Computed properties of Hf2NTe (Pmm2)

This crystal was built from Hf2NS (Pmm2; itself made from TaS by substitution) by replacing S by Te.

How was it computed?
Structure relaxed by PBE in the program Quantum ESPRESSO. Relaxed separately: the machine-learned potential MACE-MPA-0, MS2 (VASP) and LDA (VASP).

Computing times, on virtual CPUs of a shared server
Method | k-points | One run
PBE (Quantum ESPRESSO) | 12×12×7 | 2.1 min on 8 CPUs
LDA (VASP) | 12×12×7 | not given
MS2 (VASP) | 12×12×7 | not given
MACE-MPA-0 | n/a | under 1 s on 1 CPU
One run is the wall time to compute the 4-atom cell from scratch, at fixed geometry with those k-points, plus any analysis of its bands, orbitals and charges, which differs between methods.

The density of states is a broadened average over interpolated bands, and can be 20% or more from the value at the Fermi level itself. The Fermi velocity is from interpolated bands, which at times puts it 10 to 20% too low. The k-mesh alone can make changes of about 3% in the density of states, so its trend here is hardly resolved.

Where are the atoms?
The crystal is orthorhombic (Pmm2). Its primitive cell in fractional coordinates:
a, b, c = 3.404, 3.267, 6.494 Å; α, β, γ = 90°, 90°, 90°
N 0.5 0.5 0.4981
Te 0 0.5 0.0162
Hf 0 0 0.3917
Hf 0.5 0 0.7606

What is known of its stability?
At 0 K, MACE-MPA-0 finds no imaginary vibration in a supercell of 16 atoms.

What does the calculation predict?
Formation energy (eV/atom): PBE gives −0.671, MACE-MPA-0 gives −0.760, MS2 gives −0.782, LDA gives −0.945
Volume per atom (Å³): PBE gives 18.06, MACE-MPA-0 gives 17.78, MS2 gives 17.26, LDA gives 16.91
Bulk modulus (GPa): MACE-MPA-0 gives 132
Density of states at E_F (states/eV per atom): PBE gives 0.48, MS2 gives 0.47, LDA gives 0.50
Mean Fermi velocity (10⁵ m/s): PBE gives 3.7, MS2 gives 3.8, LDA gives 3.7

It has no band gap in PBE, and the states at the Fermi level are mainly Hf d. Local-orbital vdW-DF2 in the program SIESTA disagrees on the volume per atom, giving 19.66 Å³.